Crystal record: Pb7S2Se2Te3 (P-1)

The starting structure is that of PbS (Fm-3m), with 3/7 of the S replaced by Te and 2/7 of the S replaced by Se in one ordered arrangement.

Structure relaxed by HSE06 in our DFT code. Also run on that structure: the hybrid HISS+SOC (our DFT code). Relaxed separately: r2SCAN (our DFT code).

Computing times, on virtual CPUs of a shared AMD EPYC server
Method | k-points | One run
HSE06 (our DFT code) | 7×3×3 | 82 s on 8 CPUs
HSE06 (VASP) | 4×2×2 | not given
r2SCAN (our DFT code) | 7×3×3 | 1.9 min on 2 CPUs
r2SCAN-L (VASP) | 7×3×3 | not given
r2SCAN+rVV10 (our DFT code) | 7×3×3 | 48 s on 2 CPUs
HISS+SOC (our DFT code) | 4×2×2 | 12 min on 8 CPUs
One run is the wall time to compute the 14-atom cell from scratch, at fixed geometry with those k-points, plus any analysis of its bands, orbitals and charges, which differs between methods. Semilocal runs correct the energies, forces and stresses of HSE06 (VASP) and HISS+SOC (our DFT code) for a coarse k-mesh, and a single run's time leaves them out.

To within 0.02 Å, the relaxed crystal has the higher symmetry C2/m. In a test of crystals so near a higher symmetry, about one in twenty had stopped over 1 meV per atom short of its minimum. The formation energy's elemental references include the S8 molecule. HISS is a doubly range-separated hybrid on PBE, with exact exchange only at middle range.

data_Pb7S2Se2Te3
_symmetry_space_group_name_H-M 'P-1'
_symmetry_Int_Tables_number 2
_cell_length_a 4.41
_cell_length_b 9.96
_cell_length_c 10.827
_cell_angle_alpha 68.69
_cell_angle_beta 90
_cell_angle_gamma 77.23
loop_
_atom_site_label
_atom_site_fract_x
_atom_site_fract_y
_atom_site_fract_z
S1 0.8617 0.2765 0.0704
Se1 0.4247 0.1508 0.7937
Te1 0.2879 0.4242 0.3509
Te2 0 0 0.5
Pb1 0 0 0
Pb2 0.7067 0.5864 0.1217
Pb3 0.4266 0.1464 0.2655
Pb4 0.1403 0.719 0.4182

Band gap (eV): HSE06 gives 0.84, r2SCAN gives 0.73, HISS+SOC gives 0.23
Formation energy (eV/atom): HSE06 gives −0.517, r2SCAN gives −0.591
Volume per atom (Å³): HSE06 gives 30.75, r2SCAN gives 30.90
Harmonic-mean hole mass (m_e): r2SCAN gives 0.13

In HSE06 the gap is nearly direct; the valence edge is mainly Te p and Pb s; the conduction edge is mainly Pb p.

The polar vibrations of monochalcogenides of Ge, Sn or Pb are sensitive to the pseudopotential, the basis and, with a narrow gap or none, the k-mesh. Under one functional, two programs can differ on them by tens of cm⁻¹, and even on whether the cell is stable, so a difference between methods needn't come from the functional. At 0 K, PBEsol in our DFT code finds no imaginary vibration at the zone centre, though the machine-learned potential MACE-MPA-0 finds it unstable, with imaginary vibration at the zone centre (down to 32i cm⁻¹).